Relaxed structures: Hf2TiV2S10

In Hf2TiV2S10, one V atom in 6 was replaced by Fe, Nb or Bi. All runs used one cell of 45 atoms, in which the atoms and the lattice relaxed.

Hf2TiV2S10 (P-3m1), spin-polarized, relaxed in r2SCAN+rVV10:
{"group": "P-3m1", "cell": {"a": 3.462, "c": 28.646}, "sites": [["Hf", "2c", 0, 0, 0.204], ["S", "2d", "1/3", "2/3", 0.0483], ["S", "2d", "1/3", "2/3", 0.2567], ["S", "2d", "1/3", "2/3", 0.4514], ["S", "2d", "1/3", "2/3", 0.6421], ["S", "2d", "1/3", "2/3", 0.8488], ["Ti", "1a", 0, 0, 0], ["V", "2c", 0, 0, 0.4046]]}

Hf2TiV2S10 (P-3m1), spin-polarized, relaxed in rVV10:
{"group": "P-3m1", "cell": {"a": 3.499, "c": 28.594}, "sites": [["Hf", "2c", 0, 0, 0.2037], ["S", "2d", "1/3", "2/3", 0.0489], ["S", "2d", "1/3", "2/3", 0.2572], ["S", "2d", "1/3", "2/3", 0.4518], ["S", "2d", "1/3", "2/3", 0.6429], ["S", "2d", "1/3", "2/3", 0.8498], ["Ti", "1a", 0, 0, 0], ["V", "2c", 0, 0, 0.4044]]}

Fe substituting for V in Hf2TiV2S10 (P-3m1), 1 in 6, spin-polarized, relaxed in r2SCAN+rVV10:
{"group": "P31m", "cell": {"a": 6.028, "c": 28.483}, "sites": [["Fe", "1a", 0, 0, 0.4072], ["Hf", "1a", 0, 0, 0.205], ["Hf", "1a", 0, 0, 0.7954], ["Hf", "2b", "1/3", "2/3", 0.2049], ["Hf", "2b", "1/3", "2/3", 0.7956], ["S", "3c", 0, 0.3309, 0.4508], ["S", "3c", 0, 0.3326, 0.6408], ["S", "3c", 0, 0.3332, 0.8483], ["S", "3c", 0, 0.3333, 0.0486], ["S", "3c", 0, 0.3337, 0.2577], ["S", "3c", 0, 0.6665, 0.7428], ["S", "3c", 0, 0.6667, 0.5474], ["S", "3c", 0, 0.6667, 0.9519], ["S", "3c", 0, 0.6669, 0.1521], ["S", "3c", 0, 0.6719, 0.3598], ["Ti", "1a", 0, 0, 0.0002], ["Ti", "2b", "1/3", "2/3", 0.0002], ["V", "1a", 0, 0, 0.5991], ["V", "2b", "1/3", "2/3", 0.4043], ["V", "2b", "1/3", "2/3", 0.5917]]}

Fe substituting for V in Hf2TiV2S10 (P-3m1), 1 in 6, spin-polarized, relaxed in rVV10:
{"group": "P31m", "cell": {"a": 6.076, "c": 28.434}, "sites": [["Fe", "1a", 0, 0, 0.4058], ["Hf", "1a", 0, 0, 0.2049], ["Hf", "1a", 0, 0, 0.7956], ["Hf", "2b", "1/3", "2/3", 0.2049], ["Hf", "2b", "1/3", "2/3", 0.7958], ["S", "3c", 0, 0.3272, 0.4506], ["S", "3c", 0, 0.3324, 0.6417], ["S", "3c", 0, 0.3332, 0.8494], ["S", "3c", 0, 0.3334, 0.0493], ["S", "3c", 0, 0.3335, 0.2586], ["S", "3c", 0, 0.6661, 0.5469], ["S", "3c", 0, 0.6665, 0.742], ["S", "3c", 0, 0.6667, 0.9512], ["S", "3c", 0, 0.6667, 0.1512], ["S", "3c", 0, 0.6738, 0.3591], ["Ti", "1a", 0, 0, 0.0003], ["Ti", "2b", "1/3", "2/3", 0.0002], ["V", "1a", 0, 0, 0.5992], ["V", "2b", "1/3", "2/3", 0.4042], ["V", "2b", "1/3", "2/3", 0.5919]]}

Nb substituting for V in Hf2TiV2S10 (P-3m1), 1 in 6, spin-polarized, relaxed in r2SCAN+rVV10:
{"group": "P31m", "cell": {"a": 6.018, "c": 28.785}, "sites": [["Hf", "1a", 0, 0, 0.2023], ["Hf", "1a", 0, 0, 0.7966], ["Hf", "2b", "1/3", "2/3", 0.2022], ["Hf", "2b", "1/3", "2/3", 0.7966], ["Nb", "1a", 0, 0, 0.4016], ["S", "3c", 0, 0.3332, 0.6433], ["S", "3c", 0, 0.3333, 0.0473], ["S", "3c", 0, 0.3333, 0.8489], ["S", "3c", 0, 0.3334, 0.2545], ["S", "3c", 0, 0.3382, 0.4529], ["S", "3c", 0, 0.6591, 0.3567], ["S", "3c", 0, 0.6667, 0.7443], ["S", "3c", 0, 0.6667, 0.9515], ["S", "3c", 0, 0.6667, 0.5505], ["S", "3c", 0, 0.6668, 0.1499], ["Ti", "1a", 0, 0, 0.9994], ["Ti", "2b", "1/3", "2/3", 0.9994], ["V", "1a", 0, 0, 0.5947], ["V", "2b", "1/3", "2/3", 0.4067], ["V", "2b", "1/3", "2/3", 0.5982]]}

Nb substituting for V in Hf2TiV2S10 (P-3m1), 1 in 6, spin-polarized, relaxed in rVV10:
{"group": "P31m", "cell": {"a": 6.08, "c": 28.718}, "sites": [["Hf", "1a", 0, 0, 0.2022], ["Hf", "1a", 0, 0, 0.7968], ["Hf", "2b", "1/3", "2/3", 0.202], ["Hf", "2b", "1/3", "2/3", 0.7968], ["Nb", "1a", 0, 0, 0.4007], ["S", "3c", 0, 0.3333, 0.048], ["S", "3c", 0, 0.3334, 0.8499], ["S", "3c", 0, 0.3334, 0.644], ["S", "3c", 0, 0.3334, 0.2552], ["S", "3c", 0, 0.3395, 0.4531], ["S", "3c", 0, 0.6582, 0.3559], ["S", "3c", 0, 0.6667, 0.9509], ["S", "3c", 0, 0.6667, 0.7437], ["S", "3c", 0, 0.6668, 0.149], ["S", "3c", 0, 0.6668, 0.5501], ["Ti", "1a", 0, 0, 0.9994], ["Ti", "2b", "1/3", "2/3", 0.9994], ["V", "1a", 0, 0, 0.5946], ["V", "2b", "1/3", "2/3", 0.4067], ["V", "2b", "1/3", "2/3", 0.5984]]}

Bi substituting for V in Hf2TiV2S10 (P-3m1), 1 in 6, spin-polarized, relaxed in r2SCAN+rVV10:
{"group": "P31m", "cell": {"a": 6.104, "c": 28.641}, "sites": [["Bi", "1a", 0, 0, 0.4057], ["Hf", "1a", 0, 0, 0.2014], ["Hf", "1a", 0, 0, 0.7965], ["Hf", "2b", "1/3", "2/3", 0.2019], ["Hf", "2b", "1/3", "2/3", 0.7967], ["S", "3c", 0, 0.3321, 0.6428], ["S", "3c", 0, 0.3324, 0.2536], ["S", "3c", 0, 0.3331, 0.8485], ["S", "3c", 0, 0.3333, 0.0466], ["S", "3c", 0, 0.3885, 0.4544], ["S", "3c", 0, 0.6173, 0.3563], ["S", "3c", 0, 0.666, 0.1499], ["S", "3c", 0, 0.6664, 0.7448], ["S", "3c", 0, 0.6667, 0.9517], ["S", "3c", 0, 0.669, 0.5513], ["Ti", "1a", 0, 0, 0.9991], ["Ti", "2b", "1/3", "2/3", 0.9991], ["V", "1a", 0, 0, 0.6046], ["V", "2b", "1/3", "2/3", 0.4053], ["V", "2b", "1/3", "2/3", 0.5934]]}

Bi substituting for V in Hf2TiV2S10 (P-3m1), 1 in 6, spin-polarized, relaxed in rVV10:
{"group": "P31m", "cell": {"a": 6.171, "c": 28.553}, "sites": [["Bi", "1a", 0, 0, 0.405], ["Hf", "1a", 0, 0, 0.2011], ["Hf", "1a", 0, 0, 0.7967], ["Hf", "2b", "1/3", "2/3", 0.2017], ["Hf", "2b", "1/3", "2/3", 0.797], ["S", "3c", 0, 0.3311, 0.6437], ["S", "3c", 0, 0.3324, 0.2542], ["S", "3c", 0, 0.333, 0.8495], ["S", "3c", 0, "1/3", 0.0473], ["S", "3c", 0, 0.3895, 0.4549], ["S", "3c", 0, 0.6141, 0.3551], ["S", "3c", 0, 0.666, 0.149], ["S", "3c", 0, 0.6663, 0.7443], ["S", "3c", 0, 0.6667, 0.9511], ["S", "3c", 0, 0.6675, 0.551], ["Ti", "1a", 0, 0, 0.9991], ["Ti", "2b", "1/3", "2/3", 0.9992], ["V", "1a", 0, 0, 0.6055], ["V", "2b", "1/3", "2/3", 0.405], ["V", "2b", "1/3", "2/3", 0.5934]]}
